Relaxed structures: SrBe3O4

In SrBe3O4, one Sr atom in 6 was replaced by K or Ba. All runs used one cell of 48 atoms, in which the atoms and the lattice relaxed.

K substituting for Sr in SrBe3O4 (P-62c), 1 in 6, spin-polarized, relaxed in PBE (VASP):
{"group": "P-6", "cell": {"a": 8.032, "c": 8.99}, "sites": [["Be", "2g", 0, 0, 0.3215], ["Be", "2h", "1/3", "2/3", 0.3201], ["Be", "2i", "2/3", "1/3", 0.3182], ["Be", "6l", 0.0006, 0.3326, 0.1792], ["Be", "6l", 0.3341, 0.3324, 0.2506], ["K", "1e", "2/3", "1/3", 0], ["O", "1b", 0, 0, 0.5], ["O", "1d", "1/3", "2/3", 0.5], ["O", "1f", "2/3", "1/3", 0.5], ["O", "3j", 0.0141, 0.3288, 0], ["O", "6l", 0.1107, 0.8887, 0.2528], ["O", "6l", 0.1112, 0.5558, 0.2487], ["O", "6l", 0.4417, 0.2182, 0.2552], ["Sr", "1a", 0, 0, 0], ["Sr", "1c", "1/3", "2/3", 0], ["Sr", "3k", 0.335, 0.0011, 0.5]]}

Ba substituting for Sr in SrBe3O4 (P-62c), 1 in 6, relaxed in PBE (VASP):
{"group": "P-6", "cell": {"a": 8.032, "c": 9.05}, "sites": [["Ba", "1f", "2/3", "1/3", 0.5], ["Be", "2g", 0, 0, 0.1774], ["Be", "2h", "1/3", "2/3", 0.1792], ["Be", "2i", "2/3", "1/3", 0.1758], ["Be", "6l", 0.0031, 0.6707, 0.32], ["Be", "6l", 0.3336, 0.0007, 0.2476], ["O", "1a", 0, 0, 0], ["O", "1c", "1/3", "2/3", 0], ["O", "1e", "2/3", "1/3", 0], ["O", "3k", 0.0077, 0.6783, 0.5], ["O", "6l", 0.1104, 0.222, 0.2475], ["O", "6l", 0.1113, 0.5558, 0.251], ["O", "6l", 0.4424, 0.2234, 0.2452], ["Sr", "1b", 0, 0, 0.5], ["Sr", "1d", "1/3", "2/3", 0.5], ["Sr", "3j", 0.0002, 0.6676, 0]]}
